Relaxed structures: Zr6NiTe2

Biaxial strain was applied to Zr6NiTe2 in the (0001) plane. Positive strain is tensile. Indices refer to the conventional cell of the ordered crystal (P-62m). The atoms and the rest of the lattice relaxed, so that the only stress is the imposed one.

Zr6NiTe2 (P-62m), +1.2% biaxial strain in the (0001) plane, relaxed in PBEsol (Quantum ESPRESSO):
{"group": "P-62m", "cell": {"a": 7.737, "c": 3.626}, "sites": [["Ni", "1a", 0, 0, 0], ["Te", "2d", "1/3", "2/3", 0.5], ["Zr", "3f", 0, 0.5936, 0], ["Zr", "3g", 0, 0.2397, 0.5]]}

Zr6NiTe2 (P-62m), +2.4% biaxial strain in the (0001) plane, relaxed in PBEsol (Quantum ESPRESSO) (doubtful):
{"group": "P-62m", "cell": {"a": 7.828, "c": 3.585}, "sites": [["Ni", "1a", 0, 0, 0], ["Te", "2d", "1/3", "2/3", 0.5], ["Zr", "3f", 0, 0.5944, 0], ["Zr", "3g", 0, 0.2401, 0.5]]}

Zr6NiTe2 (P-62m), +3.6% biaxial strain in the (0001) plane, relaxed in PBEsol (Quantum ESPRESSO):
{"group": "P-62m", "cell": {"a": 7.92, "c": 3.546}, "sites": [["Ni", "1a", 0, 0, 0], ["Te", "2d", "1/3", "2/3", 0.5], ["Zr", "3f", 0, 0.595, 0], ["Zr", "3g", 0, 0.2403, 0.5]]}

Zr6NiTe2 (P-62m), +3.6% biaxial strain in the (0001) plane, other dimensions held, relaxed in PBEsol (Quantum ESPRESSO):
{"group": "P-62m", "cell": {"a": 7.92, "c": 3.662}, "sites": [["Ni", "1a", 0, 0, 0], ["Te", "2d", "1/3", "2/3", 0.5], ["Zr", "3f", 0, 0.5942, 0], ["Zr", "3g", 0, 0.2381, 0.5]]}
